Crystal record: RuNiSn8 (I-4c2)

The starting structure is that of IrSn4 (I4_1/acd), with Ir replaced by equal parts of Ru and Ni in one ordered arrangement.

PBEsol: plane-wave DFT (Quantum ESPRESSO), gave the structure
SevenNet-0: machine-learned potential, relaxed for itself
rev-vdW-DF2: plane-wave DFT (VASP), relaxed for itself

Computing times, on virtual CPUs of a shared server
Method | k-points | One run
PBEsol (Quantum ESPRESSO) | 5×5×5 | 11 min on 16 CPUs
rev-vdW-DF2 (VASP) | 5×5×5 | not given
SevenNet-0 | n/a | under 1 s on 1 CPU
One run is the wall time to compute the 20-atom cell from scratch, at fixed geometry with those k-points, plus any analysis of its bands, orbitals and charges, which differs between methods.

The properties listed below are for a state with no moment on Ni.

data_RuNiSn8
_symmetry_space_group_name_H-M 'I-4c2'
_symmetry_Int_Tables_number 120
_cell_length_a 6.247
_cell_length_b 6.247
_cell_length_c 22.836
_cell_angle_alpha 90
_cell_angle_beta 90
_cell_angle_gamma 90
loop_
_atom_site_label
_atom_site_fract_x
_atom_site_fract_y
_atom_site_fract_z
Ni1 0 0 0.25
Ru1 0 0.5 0
Sn1 0.3228 0.1781 0.1883
Sn2 0.3236 0.3251 0.0633

At 0 K, SevenNet-0 finds no imaginary vibration in a supercell of 80 atoms.

Property | PBEsol | SevenNet-0 | rev-vdW-DF2
Formation energy (eV/atom) | −0.144 | −0.145 | −0.127
Volume per atom (Å³) | 22.28 | 23.30 | 23.06
Bulk modulus (GPa) | n/a | 65 | n/a

It has no band gap in PBEsol.